Relaxed structures: Ta5NbRu6

Hydrostatic pressure was applied to Ta5NbRu6. The atoms and the lattice relaxed at each pressure.

Ta5NbRu6 (C2/m), unstable to distortion according to a learned potential, relaxed in PBEsol (VASP):
{"group": "C2/m", "cell": {"a": 12.846, "b": 4.282, "c": 8.018, "beta": 122.3}, "sites": [["Nb", "2d", 0, 0.5, 0.5], ["Ru", "4i", 0.0799, 0.5, 0.2385], ["Ru", "4i", 0.0894, 0, 0.7682], ["Ru", "4i", 0.2457, 0, 0.2386], ["Ta", "2a", 0, 0, 0], ["Ta", "4i", 0.1641, 0, 0.4999], ["Ta", "4i", 0.1666, 0.5, 0.0007]]}

Ta5NbRu6 (C2/m), at 2 GPa, relaxed in r2SCAN (VASP):
{"group": "C2/m", "cell": {"a": 12.915, "b": 4.303, "c": 8.041, "beta": 122.37}, "sites": [["Nb", "2d", 0, 0.5, 0.5], ["Ru", "4i", 0.0794, 0.5, 0.237], ["Ru", "4i", 0.0907, 0, 0.7719], ["Ru", "4i", 0.2454, 0, 0.2381], ["Ta", "2a", 0, 0, 0], ["Ta", "4i", 0.1629, 0, 0.4999], ["Ta", "4i", 0.1667, 0.5, 0.001]]}

Ta5NbRu6 (C2/m), at 2 GPa, relaxed in PBEsol (VASP):
{"group": "C2/m", "cell": {"a": 12.816, "b": 4.272, "c": 7.997, "beta": 122.3}, "sites": [["Nb", "2d", 0, 0.5, 0.5], ["Ru", "4i", 0.0801, 0.5, 0.2391], ["Ru", "4i", 0.0893, 0, 0.7678], ["Ru", "4i", 0.2459, 0, 0.2391], ["Ta", "2a", 0, 0, 0], ["Ta", "4i", 0.164, 0, 0.4999], ["Ta", "4i", 0.1666, 0.5, 0.0006]]}

Ta5NbRu6 (C2/m), at 4 GPa, relaxed in r2SCAN (VASP):
{"group": "C2/m", "cell": {"a": 12.885, "b": 4.294, "c": 8.019, "beta": 122.38}, "sites": [["Nb", "2d", 0, 0.5, 0.5], ["Ru", "4i", 0.0796, 0.5, 0.2376], ["Ru", "4i", 0.0905, 0, 0.7715], ["Ru", "4i", 0.2456, 0, 0.2386], ["Ta", "2a", 0, 0, 0], ["Ta", "4i", 0.1628, 0, 0.4999], ["Ta", "4i", 0.1667, 0.5, 0.001]]}

Ta5NbRu6 (C2/m), at 4 GPa, relaxed in PBEsol (VASP):
{"group": "C2/m", "cell": {"a": 12.787, "b": 4.262, "c": 7.977, "beta": 122.31}, "sites": [["Nb", "2d", 0, 0.5, 0.5], ["Ru", "4i", 0.0804, 0.5, 0.2397], ["Ru", "4i", 0.0892, 0, 0.7673], ["Ru", "4i", 0.2461, 0, 0.2396], ["Ta", "2a", 0, 0, 0], ["Ta", "4i", 0.164, 0, 0.4999], ["Ta", "4i", 0.1665, 0.5, 0.0006]]}

Ta5NbRu6 (C2/m), at 6 GPa, relaxed in r2SCAN (VASP):
{"group": "C2/m", "cell": {"a": 12.856, "b": 4.284, "c": 7.999, "beta": 122.4}, "sites": [["Nb", "2d", 0, 0.5, 0.5], ["Ru", "4i", 0.0798, 0.5, 0.2382], ["Ru", "4i", 0.0904, 0, 0.7711], ["Ru", "4i", 0.2457, 0, 0.239], ["Ta", "2a", 0, 0, 0], ["Ta", "4i", 0.1628, 0, 0.4999], ["Ta", "4i", 0.1666, 0.5, 0.0009]]}

Ta5NbRu6 (C2/m), at 6 GPa, relaxed in PBEsol (VASP):
{"group": "C2/m", "cell": {"a": 12.758, "b": 4.252, "c": 7.958, "beta": 122.32}, "sites": [["Nb", "2d", 0, 0.5, 0.5], ["Ru", "4i", 0.0806, 0.5, 0.2403], ["Ru", "4i", 0.089, 0, 0.7669], ["Ru", "4i", 0.2462, 0, 0.24], ["Ta", "2a", 0, 0, 0], ["Ta", "4i", 0.1639, 0, 0.4999], ["Ta", "4i", 0.1665, 0.5, 0.0006]]}
